Relaxed structures: NaLuO2

Films of NaLuO2 with (001) faces were cut to different thicknesses. Each has the bulk's composition, and bare surfaces. Indices refer to the conventional cell of the ordered crystal (I41/amd). The in-plane lattice was held at the bulk's, and all atoms relaxed.

The (001) surface of NaLuO2 (I41/amd), 5.0 Å film, relaxed in PBE (Quantum ESPRESSO):
8
Lattice="4.5141 0 0 0 4.5141 0 0 0 16.0956" pbc="T T F"
O 2.257 0 6.523
Na 0 0 6.663
Lu 2.257 2.257 6.875
O 0 2.257 7.14
O 2.257 2.257 8.956
Lu 0 2.257 9.22
Na 2.257 0 9.432
O 0 0 9.572

The (001) surface of NaLuO2 (I41/amd), 7.5 Å film, relaxed in PBE (Quantum ESPRESSO):
12
Lattice="4.5141 0 0 0 4.5141 0 0 0 18.6087" pbc="T T F"
Na 0 0 6.47
O 2.257 0 6.558
Lu 2.257 2.257 6.887
O 0 2.257 7.098
O 2.257 2.257 8.956
Na 2.257 0 9.304
Lu 0 2.257 9.304
O 0 0 9.652
O 0 2.257 11.511
Lu 0 0 11.722
O 2.257 0 12.051
Na 2.257 2.257 12.139

The (001) surface of NaLuO2 (I41/amd), 10.1 Å film, relaxed in PBE (Quantum ESPRESSO):
16
Lattice="4.5141 0 0 0 4.5141 0 0 0 21.1218" pbc="T T F"
Na 0 0 6.508
O 2.257 0 6.576
Lu 2.257 2.257 6.878
O 0 2.257 7.078
O 2.257 2.257 8.959
Na 2.257 0 9.157
Lu 0 2.257 9.306
O 0 0 9.635
O 0 2.257 11.487
Lu 0 0 11.816
Na 2.257 2.257 11.965
O 2.257 0 12.163
O 0 0 14.044
Lu 2.257 0 14.244
O 2.257 2.257 14.546
Na 0 2.257 14.614
